Hg6S4SeTe (P3m1)

This crystal was built from Zn6S4SeTe (P3m1; itself made from ZnS by substitution) by replacing Zn by Mg, then replacing Mg by Hg.

How was it computed?
PBEsol: plane-wave DFT (Quantum ESPRESSO), gave the structure
MACE-MPA-0: machine-learned potential, relaxed for itself

Computing times, on virtual CPUs of a shared Intel Xeon (Granite Rapids) server
Method | k-points | One run
PBEsol (Quantum ESPRESSO) | 6×6×1 | 1.8 min on 6 CPUs
MS2 (VASP) | 6×6×1 | not given
HSE06+D3(BJ)-ATM (our DFT code) | 4×4×1 | not given
MACE-MPA-0 | n/a | under 1 s on 1 CPU
One run is the wall time to compute the 12-atom cell from scratch, at fixed geometry with those k-points, plus any analysis of its bands, orbitals and charges, which differs between methods.

The formation energy's elemental references include the S8 molecule.

Where are the atoms?
The crystal is trigonal (P3m1). Its primitive cell in extended XYZ format, in Å:
12
Lattice="2.1288 3.6873 0 -4.2577 0 0 0 0 21.0035" pbc="T T T"
S -2.129 1.229 20.233
S -2.129 1.229 5.898
S 0 2.458 13.289
S 0 2.458 2.566
Hg -2.129 1.229 17.693
Hg 0 0 6.672
Hg 0 0 14.075
Hg -2.129 1.229 3.33
Hg 0 2.458 10.782
Hg 0 2.458 0.002
Se 0 0 16.726
Te 0 0 9.503

What is known of its stability?
At 0 K, PBEsol in our DFT code finds no imaginary vibration at the zone centre.

What does the calculation predict?
Property | PBEsol | MACE-MPA-0
Formation energy (eV/atom) | −0.148 | −0.138
Volume per atom (Å³) | 27.48 | 29.39
Bulk modulus (GPa) | n/a | 42
Shear modulus (GPa) | n/a | 13
Highest TO phonon at Γ (cm⁻¹) | n/a | 248

It has no band gap in PBEsol.